Crystal record: Zr2Sn2GeC3 (Cmm2)

Zr2Sn2GeC3 was derived from SiC (F-43m) by replacing Si by Sn, then replacing 25% of the C by Ge in an ordered pattern, then replacing 50% of the Sn by Zr in an ordered pattern.

Method
We optimised the atoms and lattice with plane-wave PBE in VASP, keeping the symmetry. For comparison we relaxed it with the machine-learned potential PET-MAD-S 1.6.

Computing times, on virtual CPUs of a shared server
Method | k-points | One run
PBE (VASP) | 8×8×8 | 2.9 min on 6 CPUs
r2SCAN (VASP) | 8×8×8 | 5.3 min on 6 CPUs
PET-MAD-S 1.6 | n/a | under 1 s on 1 CPU
One run is the wall time to compute the 8-atom cell from scratch, at fixed geometry with those k-points, plus any analysis of its bands, orbitals and charges, which differs between methods.

The formation energy's elemental references include diamond-cubic C.

Properties
Method | Formation energy (eV/atom) | Volume per atom (Å³) | Bulk modulus (GPa)
PBE | 0.381 | 19.35 | n/a
PET-MAD-S 1.6 | 0.339 | 18.94 | 110

It has no band gap in PBE.

Stability
At 0 K, PET-MAD-S 1.6 finds no imaginary vibration in a supercell of 64 atoms. In PBE it is unstable against its elements.

Structure
The crystal is orthorhombic (Cmm2). Its primitive cell in JSON:
{"lattice_angstrom": [[0.0, 0.0, -5.195], [0.0023, -5.4594, 0.0], [-5.4594, 0.0023, 0.0]], "species": ["Ge", "C", "C", "C", "Zr", "Zr", "Sn", "Sn"], "fractional": [[0.0122, 0.0, 0.0], [0.4826, 0.0, 0.5], [0.4826, 0.5, 0.0], [0.9991, 0.5, 0.5], [0.2878, 0.2889, 0.2889], [0.2878, 0.7111, 0.7111], [0.724, 0.2747, 0.7253], [0.724, 0.7253, 0.2747]]}

Zr has 3 C at 2.20 to 2.21 and 1 Ge at 2.65 Å; Sn has 3 C at 2.25 to 2.31 and 1 Ge at 2.60 Å.